Relaxed structures: TiMnRhCo

Films of TiMnRhCo with (110) faces were cut to different thicknesses. Each has the bulk's composition, and bare surfaces. The in-plane lattice was held at the bulk's, and all atoms relaxed.

TiMnRhCo (F-43m), spin-polarized, relaxed in AM05 (SIESTA):
{"group": "F-43m", "cell": {"a": 5.926}, "sites": [["Co", "4c", 0.25, 0.25, 0.25], ["Mn", "4b", 0, 0, 0.5], ["Rh", "4d", 0.25, 0.25, 0.75], ["Ti", "4a", 0, 0, 0]]}

The (110) surface of TiMnRhCo (F-43m), 4.2 Å film, spin-polarized, relaxed in PBEsol (GPAW):
8
Lattice="5.936 0 0 0 4.1974 0 0 0 15.0988" pbc="T T F"
Mn 5.882 2.099 6.414
Ti 2.981 2.099 6.511
Rh 1.453 0 6.588
Co 4.524 0 6.766
Co 1.556 2.099 8.333
Rh 4.421 2.099 8.511
Ti 0.013 0 8.587
Mn 2.914 0 8.685

The (110) surface of TiMnRhCo (F-43m), 4.2 Å film, spin-polarized, relaxed in AM05 (SIESTA):
8
Lattice="5.9263 0 0 0 4.1905 0 0 0 15.0988" pbc="T T F"
Mn 5.871 2.095 6.431
Ti 2.983 2.095 6.522
Rh 1.444 0 6.58
Co 4.517 0 6.769
Co 1.554 2.095 8.33
Rh 4.407 2.095 8.519
Ti 0.02 0 8.577
Mn 2.908 0 8.667

The (110) surface of TiMnRhCo (F-43m), 6.3 Å film, spin-polarized, relaxed in PBEsol (GPAW):
12
Lattice="5.936 0 0 0 4.1974 0 0 0 17.1976" pbc="T T F"
Mn 5.89 2.099 6.394
Ti 3.003 2.099 6.507
Rh 1.48 0 6.583
Co 4.433 0 6.723
Ti 0.015 0 8.599
Mn 2.949 0 8.599
Co 1.544 2.099 8.599
Rh 4.463 2.099 8.599
Co 4.433 0 10.475
Rh 1.48 0 10.614
Ti 3.003 2.099 10.69
Mn 5.89 2.099 10.804

The (110) surface of TiMnRhCo (F-43m), 6.3 Å film, spin-polarized, relaxed in AM05 (SIESTA):
12
Lattice="5.9263 0 0 0 4.1905 0 0 0 17.1976" pbc="T T F"
Mn 5.881 2.095 6.405
Ti 2.998 2.095 6.52
Rh 1.471 0 6.584
Co 4.427 0 6.731
Ti 0.018 0 8.599
Mn 2.944 0 8.599
Co 1.545 2.095 8.599
Rh 4.459 2.095 8.599
Co 4.427 0 10.466
Rh 1.471 0 10.614
Ti 2.998 2.095 10.678
Mn 5.881 2.095 10.792

The (110) surface of TiMnRhCo (F-43m), 8.4 Å film, spin-polarized, relaxed in PBEsol (GPAW):
16
Lattice="5.936 0 0 0 4.1974 0 0 0 19.2964" pbc="T T F"
Mn 5.893 2.099 6.377
Ti 3 2.099 6.454
Rh 1.484 0 6.621
Co 4.445 0 6.736
Ti 0.001 0 8.602
Mn 2.963 0 8.616
Co 1.51 2.099 8.574
Rh 4.448 2.099 8.577
Rh 1.48 0 10.719
Co 4.478 0 10.723
Ti 2.969 2.099 10.695
Mn 5.931 2.099 10.681
Co 1.477 2.099 12.56
Rh 4.452 2.099 12.676
Ti 0.032 0 12.842
Mn 2.925 0 12.92

The (110) surface of TiMnRhCo (F-43m), 8.4 Å film, spin-polarized, relaxed in AM05 (SIESTA) (doubtful):
16
Lattice="5.9263 0 0 0 4.1905 0 0 0 19.2964" pbc="T T F"
Mn 5.885 2.095 6.395
Ti 2.998 2.095 6.469
Rh 1.475 0 6.625
Co 4.439 0 6.746
Ti 0.001 0 8.605
Mn 2.957 0 8.614
Co 1.508 2.095 8.579
Rh 4.441 2.095 8.581
Rh 1.477 0 10.715
Co 4.471 0 10.717
Ti 2.964 2.095 10.691
Mn 5.92 2.095 10.682
Co 1.476 2.095 12.551
Rh 4.439 2.095 12.672
Ti 0.035 0 12.827
Mn 2.922 0 12.902
